AuSn2Sb3 (Cm)

This crystal was built from AuSn2Sb3 (Cc) by rearranging the Sn and Au atoms into a pattern of space group Cm.

Method
The geometry is from r2SCAN (VASP, 450 eV cutoff) under symmetry constraints. Values from the machine-learned potential PET-OMat-S follow a separate relaxation.

Computing times, on virtual CPUs of a shared Intel Xeon server
Method | k-points | One run
r2SCAN (VASP) | 5×5×5 | not given
r2SCAN (GPAW) | 5×5×5 | 19 min on 8 CPUs
OFR2 (VASP) | 5×5×5 | not given
r2SCAN+D3(BJ) (VASP) | 5×5×5 | not given
PET-OMat-S | n/a | under 1 s on 1 CPU
One run is the wall time to compute the 12-atom cell from scratch, at fixed geometry with those k-points, plus any analysis of its bands, orbitals and charges, which differs between methods.

The density of states is a broadened average over interpolated bands, and can be 20% or more from the value at the Fermi level itself.

Structure
Monoclinic, Cm (No. 8), with a = 7.948 Å, b = 13.773 Å, c = 7.888 Å, β = 109.7°
Sn 2a (0.232, 0, 0.461), 2a (0.756, 0, 0.004), 4b (0.241, 0.1699, 0.004)
Au 4b (0.237, 0.3324, 0.467)
Sb 4b (0.355, 0.3322, 0.834), 4b (0.386, 0.1750, 0.387), 2a (0.855, 0, 0.386), 2a (0.364, 0, 0.855)

Properties
Method | Formation energy (eV/atom) | Volume per atom (Å³) | Bulk modulus (GPa) | Density of states within 0.4 eV of E_F (states/eV per atom)
r2SCAN | 0.005 | 33.88 | n/a | 0.25
PET-OMat-S | 0.002 | 35.15 | 40 | n/a

It has no band gap in r2SCAN.

Stability
At 0 K, PET-OMat-S finds no imaginary vibration at the zone centre. In r2SCAN another ordering, of space group Cc, lies 17 meV/atom lower.